Computed properties of PtClBr3 (Cc)

The starting structure is a calculated one from the Alexandria database (agm005752793).

Our DFT code relaxed the cell in r2SCAN+D3(BJ), with our DFT code's soft PAW datasets, plane waves to 500 eV, Gaussian smearing of 0.1 eV. A copy was also relaxed with the hybrid HSE06+D3(BJ) (our DFT code) and rVV10 (our DFT code).

Computing times, on virtual CPUs of a shared Intel Xeon server
Method | k-points | One run
r2SCAN+D3(BJ) (our DFT code) | 6×6×6 | 9 min on 2 CPUs
rVV10 (our DFT code) | 6×6×6 | 4.8 min on 2 CPUs
r2SCAN (our DFT code) | 6×6×6 | 6.1 min on 1 CPU
B1WC (VASP) | 3×3×3 | not given
HSE06+D3(BJ) (our DFT code) | 6×6×6 | 4.5 min on 8 CPUs
One run is the wall time to compute the 10-atom cell from scratch, at fixed geometry with those k-points, plus any analysis of its bands, orbitals and charges, which differs between methods.

Spin-orbit coupling is left out of the properties listed below, though the crystal holds Pt. The formation energy's elemental references include the Br2 molecule. HSE06+D3(BJ) (our DFT code): In tests on layered crystals, this functional made a layer's own lattice about 1% too small, and put the layers about 3% too close.

The crystal is monoclinic (Cc). Its primitive cell in JSON:
{"lattice_angstrom": [[3.6288, -7.1521, -0.2112], [3.6288, 7.1521, -0.2112], [-3.3347, 0.0, 5.3941]], "species": ["Cl", "Cl", "Br", "Br", "Br", "Br", "Br", "Br", "Pt", "Pt"], "fractional": [[0.9454, 0.5969, 0.4981], [0.5969, 0.9454, 0.9981], [0.1663, 0.2938, 0.4783], [0.2938, 0.1663, 0.9783], [0.0676, 0.4264, 0.0063], [0.4264, 0.0676, 0.5063], [0.8278, 0.7016, 0.0218], [0.7016, 0.8278, 0.5218], [0.9377, 0.0618, 0.0], [0.0618, 0.9377, 0.5]]}

At 0 K, r2SCAN+D3(BJ) finds no imaginary vibration at the zone centre.

Property | r2SCAN+D3(BJ) | HSE06+D3(BJ) | rVV10
Band gap (eV) | 1.20 | 2.11 | 0.80
Formation energy (eV/atom) | −0.555 | −0.508 | −0.568
Volume per atom (Å³) | 26.99 | 26.13 | 26.89
Harmonic-mean electron mass (m_e) | 2.148 | 2.168 | n/a

In r2SCAN+D3(BJ) the gap is indirect; the valence edge is mainly Br p and Cl p; the conduction edge is mainly Br p and Pt d.